Relaxed structures: In2Si2O7

In In2Si2O7, one Si atom in 8 was replaced by Mo or Pd. All runs used one cell of 44 atoms, in which the atoms and the lattice relaxed.

Mo substituting for Si in In2Si2O7 (Fd-3m), 1 in 8, spin-polarized, relaxed in HSE06:
{"group": "P2/m", "cell": {"a": 6.796, "b": 6.648, "c": 9.515, "beta": 91.37}, "sites": [["In", "1a", 0, 0, 0], ["In", "1d", 0.5, 0, 0], ["In", "1f", 0, 0.5, 0.5], ["In", "1h", 0.5, 0.5, 0.5], ["In", "4o", 0.2591, 0.2532, 0.7541], ["Mo", "1c", 0, 0, 0.5], ["O", "2m", 0.2453, 0, 0.1817], ["O", "2m", 0.2472, 0, 0.8795], ["O", "2m", 0.273, 0, 0.5909], ["O", "2n", 0.2516, 0.5, 0.924], ["O", "2n", 0.2552, 0.5, 0.6217], ["O", "2n", 0.2575, 0.5, 0.3133], ["O", "4o", 0.0424, 0.2152, 0.3616], ["O", "4o", 0.0636, 0.3052, 0.1175], ["O", "4o", 0.4266, 0.198, 0.381], ["O", "4o", 0.4489, 0.3011, 0.1245], ["Si", "1b", 0, 0.5, 0], ["Si", "1e", 0.5, 0.5, 0], ["Si", "1g", 0.5, 0, 0.5], ["Si", "4o", 0.2488, 0.2539, 0.2465]]}

Mo substituting for Si in In2Si2O7 (Fd-3m), 1 in 8, spin-polarized, relaxed in PBEsol:
{"group": "P2/m", "cell": {"a": 6.806, "b": 6.689, "c": 9.547, "beta": 91.06}, "sites": [["In", "1a", 0, 0, 0], ["In", "1d", 0.5, 0, 0], ["In", "1f", 0, 0.5, 0.5], ["In", "1h", 0.5, 0.5, 0.5], ["In", "4o", 0.2589, 0.2538, 0.7545], ["Mo", "1c", 0, 0, 0.5], ["O", "2m", 0.2463, 0, 0.1807], ["O", "2m", 0.2477, 0, 0.8784], ["O", "2m", 0.2692, 0, 0.587], ["O", "2n", 0.2514, 0.5, 0.9253], ["O", "2n", 0.2546, 0.5, 0.6225], ["O", "2n", 0.2584, 0.5, 0.314], ["O", "4o", 0.0463, 0.2134, 0.3636], ["O", "4o", 0.0615, 0.305, 0.1188], ["O", "4o", 0.431, 0.1975, 0.3793], ["O", "4o", 0.4482, 0.3016, 0.124], ["Si", "1b", 0, 0.5, 0], ["Si", "1e", 0.5, 0.5, 0], ["Si", "1g", 0.5, 0, 0.5], ["Si", "4o", 0.25, 0.2538, 0.2463]]}

Mo substituting for Si in In2Si2O7 (Fd-3m), 1 in 8, spin-polarized, relaxed in r2SCAN:
{"group": "P2/m", "cell": {"a": 6.808, "b": 6.667, "c": 9.537, "beta": 91.27}, "sites": [["In", "1a", 0, 0, 0], ["In", "1d", 0.5, 0, 0], ["In", "1f", 0, 0.5, 0.5], ["In", "1h", 0.5, 0.5, 0.5], ["In", "4o", 0.2589, 0.2532, 0.7542], ["Mo", "1c", 0, 0, 0.5], ["O", "2m", 0.2455, 0, 0.1817], ["O", "2m", 0.2473, 0, 0.8795], ["O", "2m", 0.2732, 0, 0.5906], ["O", "2n", 0.2516, 0.5, 0.9244], ["O", "2n", 0.2549, 0.5, 0.6216], ["O", "2n", 0.2571, 0.5, 0.3133], ["O", "4o", 0.0428, 0.2148, 0.3613], ["O", "4o", 0.0634, 0.3054, 0.1176], ["O", "4o", 0.4266, 0.1979, 0.3808], ["O", "4o", 0.4484, 0.3015, 0.1245], ["Si", "1b", 0, 0.5, 0], ["Si", "1e", 0.5, 0.5, 0], ["Si", "1g", 0.5, 0, 0.5], ["Si", "4o", 0.2489, 0.254, 0.2463]]}

Pd substituting for Si in In2Si2O7 (Fd-3m), 1 in 8, relaxed in HSE06:
{"group": "P2/m", "cell": {"a": 6.755, "b": 6.65, "c": 9.484, "beta": 91.39}, "sites": [["In", "1a", 0, 0, 0], ["In", "1d", 0.5, 0, 0], ["In", "1f", 0, 0.5, 0.5], ["In", "1h", 0.5, 0.5, 0.5], ["In", "4o", 0.2518, 0.2528, 0.7535], ["O", "2m", 0.2427, 0, 0.1826], ["O", "2m", 0.2469, 0, 0.879], ["O", "2m", 0.265, 0, 0.5887], ["O", "2n", 0.2508, 0.5, 0.9265], ["O", "2n", 0.2582, 0.5, 0.6238], ["O", "2n", 0.2615, 0.5, 0.3137], ["O", "4o", 0.0441, 0.2192, 0.3671], ["O", "4o", 0.0605, 0.3053, 0.1202], ["O", "4o", 0.4311, 0.1952, 0.3801], ["O", "4o", 0.4495, 0.3, 0.1247], ["Pd", "1c", 0, 0, 0.5], ["Si", "1b", 0, 0.5, 0], ["Si", "1e", 0.5, 0.5, 0], ["Si", "1g", 0.5, 0, 0.5], ["Si", "4o", 0.2513, 0.2527, 0.2477]]}

Pd substituting for Si in In2Si2O7 (Fd-3m), 1 in 8, relaxed in PBEsol:
{"group": "P2/m", "cell": {"a": 6.777, "b": 6.678, "c": 9.521, "beta": 91.33}, "sites": [["In", "1a", 0, 0, 0], ["In", "1d", 0.5, 0, 0], ["In", "1f", 0, 0.5, 0.5], ["In", "1h", 0.5, 0.5, 0.5], ["In", "4o", 0.2516, 0.2527, 0.7535], ["O", "2m", 0.2426, 0, 0.1825], ["O", "2m", 0.247, 0, 0.8793], ["O", "2m", 0.2654, 0, 0.5897], ["O", "2n", 0.2507, 0.5, 0.9268], ["O", "2n", 0.2586, 0.5, 0.624], ["O", "2n", 0.2616, 0.5, 0.3139], ["O", "4o", 0.0435, 0.2201, 0.3669], ["O", "4o", 0.0601, 0.305, 0.1203], ["O", "4o", 0.4309, 0.1953, 0.3803], ["O", "4o", 0.4496, 0.2999, 0.1248], ["Pd", "1c", 0, 0, 0.5], ["Si", "1b", 0, 0.5, 0], ["Si", "1e", 0.5, 0.5, 0], ["Si", "1g", 0.5, 0, 0.5], ["Si", "4o", 0.2514, 0.2525, 0.2477]]}

Pd substituting for Si in In2Si2O7 (Fd-3m), 1 in 8, relaxed in r2SCAN:
{"group": "P2/m", "cell": {"a": 6.774, "b": 6.666, "c": 9.51, "beta": 91.43}, "sites": [["In", "1a", 0, 0, 0], ["In", "1d", 0.5, 0, 0], ["In", "1f", 0, 0.5, 0.5], ["In", "1h", 0.5, 0.5, 0.5], ["In", "4o", 0.2517, 0.2528, 0.7536], ["O", "2m", 0.2425, 0, 0.1829], ["O", "2m", 0.2466, 0, 0.8793], ["O", "2m", 0.2665, 0, 0.5897], ["O", "2n", 0.2508, 0.5, 0.9267], ["O", "2n", 0.2587, 0.5, 0.6237], ["O", "2n", 0.2623, 0.5, 0.313], ["O", "4o", 0.0439, 0.2207, 0.3663], ["O", "4o", 0.061, 0.3055, 0.12], ["O", "4o", 0.4301, 0.195, 0.3804], ["O", "4o", 0.4494, 0.3, 0.1247], ["Pd", "1c", 0, 0, 0.5], ["Si", "1b", 0, 0.5, 0], ["Si", "1e", 0.5, 0.5, 0], ["Si", "1g", 0.5, 0, 0.5], ["Si", "4o", 0.2515, 0.2528, 0.2475]]}
